Al2LaInSi (I4mm)

Al2LaInSi was modelled from Mg2LaInSi (I4mm) by replacing Mg by Al.

Method
Our DFT code relaxed the cell in r2SCAN, with our DFT code's soft PAW datasets, plane waves to 500 eV, Gaussian smearing of 0.1 eV. A copy was also relaxed with PBEsol (our DFT code).

Computing times, on virtual CPUs of a shared AMD EPYC server
Method | k-points | One run
r2SCAN (our DFT code) | 9×9×9 | 40 s on 1 CPU
PBEsol (our DFT code) | 9×9×9 | 27 s on 1 CPU
TASK (VASP) | 9×9×9 | not given
SCAN (VASP) | 9×9×9 | not given
HSE06 (our DFT code) | 7×7×7 | 69 s on 2 CPUs
One run is the wall time to compute the 5-atom cell from scratch, at fixed geometry with those k-points, plus any analysis of its bands, orbitals and charges, which differs between methods.

The plasma energy is the unscreened one, from the bands' slopes on the Fermi surface, which was sampled on a fine grid of its own, and not on the k-mesh. It is not the plasmon's energy, which is shifted by transitions between bands. Among metals that have been measured, Drude fits to optical data mostly come within 10% of such values for simple and noble metals. They are up to about 40% lower for transition metals and their compounds, and lower still for strongly correlated ones. The mean over directions is a root mean square. The resistivity is only the part that phonons cause in a perfect, ordered crystal, by the Boltzmann equation with harmonic phonons and no thermal expansion. In tests, half of 74 compounds measured 1.1 to 2 times r2SCAN's value, or 1.2 to 2.1 times PBEsol's, in part from their defects. A quarter measured more, carbides often several times as much, and a few about a third less than was computed. The mean over directions is the inverse of the mean conductivity, and is near a polycrystal's value.

Structure
The crystal is tetragonal (I4mm). Its primitive cell in fractional coordinates:
a, b, c = 4.369, 4.369, 6.487 Å; α, β, γ = 109.68°, 109.68°, 90°
Al 0.7709 0.2709 0.5419
Al 0.2709 0.7709 0.5419
Si 0.3892 0.3892 0.7784
In 0.6272 0.6272 0.2544
La 0.0044 0.0044 0.0088

Stability
At 0 K, r2SCAN finds no imaginary vibration in a supercell of 135 atoms.

Properties
Property | r2SCAN | PBEsol
Formation energy (eV/atom) | −0.339 | −0.323
Volume per atom (Å³) | 21.78 | 21.23
Resistivity from phonons at 300 K (mean over directions), in μΩ cm | 40.0 | 32.9
Drude plasma energy (mean over directions), in eV | 4.58 | 4.60

It has no band gap in r2SCAN. It has none in HSE06 either. Local-orbital optB88-vdW in the program CP2K has no result, as it failed a test of convergence. r2SCAN+D4 in our DFT code has no result, as its dispersion term jumps near this geometry.